Computed properties of NiPdO2 (I4122)

NiPdO2 was modelled from PdO (P42/mmc) by replacing 50% of the Pd by Ni in an ordered pattern.

How was it computed?
We optimised the atoms and lattice with plane-wave r2SCAN in VASP, keeping the symmetry. For comparison we relaxed it with PBEsol (VASP).

Computing times, on virtual CPUs of a shared Intel Xeon server
Method | k-points | One run
r2SCAN (VASP) | 8×8×8 | not given
PBEsol (VASP) | 8×8×8 | not given
SCAN+rVV10 (VASP) | 8×8×8 | not given
r2SCAN+rVV10 (VASP) | 8×8×8 | not given
HSE06 (VASP) | 8×8×8 | not given
PBEsol+DMFT (w2dynamics) | 8×8×8 | 17 min on 8 CPUs
One run is the wall time to compute the 8-atom cell from scratch, at fixed geometry with those k-points, plus any analysis of its bands, orbitals and charges, which differs between methods. HSE06 (VASP) takes its exact exchange from every second k-point along each axis. DMFT's k-points and times are for primitive cells, which can have fewer atoms, and one run covers its bands and all the iterations of its loop.

The properties listed below are for a state with no moment on Ni. The thermal expansion is from quasi-harmonic theory to first order, for the perfect crystal. Against 74 measured crystals, r2SCAN's mean coefficient was typically 10% off, and one time in ten 30% or more. PBEsol's was no worse, at 9% and 21%. The phonons were computed in supercells, with k-meshes of their own and a smearing of 0.3 eV. The learned potential's expansion is only a rough guide: typically 10% off PBEsol's, and at times a third or more. A metal's electrons add a small part, which the learned potential leaves out. The heat capacity is that of harmonic phonons and any free electrons at the static lattice, with the work of expansion. Against 65 measured crystals, the heat capacity in r2SCAN or PBEsol was typically 1.5% off, and one time in ten 5% or more.

Where are the atoms?
The crystal is tetragonal (I4122). Its primitive cell in extended XYZ format, in Å:
8
Lattice="-2.9326 2.9326 0 -2.9326 -2.9326 0 2.9326 0 5.1565" pbc="T T T"
O -0.078 0.078 1.289
O -2.855 -0.078 1.289
O -0.078 -0.078 3.867
O -2.855 0.078 3.867
Ni -2.933 -1.466 0
Ni -1.466 0 2.578
Pd -2.933 1.466 0
Pd 1.466 0 2.578

What does the calculation predict?
Property | r2SCAN | PBEsol
Formation energy (eV/atom) | −0.838 | −0.709
Volume per atom (Å³) | 11.09 | 10.92
Mean linear thermal expansion coefficient at 300 K (10⁻⁶/K) | 5.14 | 5.49
Heat capacity at constant pressure at 300 K (J/(K·mol of atoms)) | 18.9 | 19.1

It has no band gap in r2SCAN, and the states at the Fermi level are mainly Ni d and Pd d. Dynamical mean-field theory (PBEsol+DMFT in w2dynamics; U = 8.9 eV and J = 0.93 eV on Ni d; U = 5.2 eV and J = 0.7 eV on Pd d; a static U of 8 eV on O p) describes the paramagnet at 600 K. Such results depend on U and J, and a gap is typically 0.6 eV off. The paramagnet is an insulator, whose states are 56% Ni and Pd d just below the gap and 63% just above. It has a gap of about 1.1 eV and unscreened d moments of up to 1.8 μB.

What is known of its stability?
At 0 K, r2SCAN finds no imaginary vibration at the zone centre. Its r2SCAN energy of mixing from PdO and NiO in the P42/mmc structure is +26 meV/atom.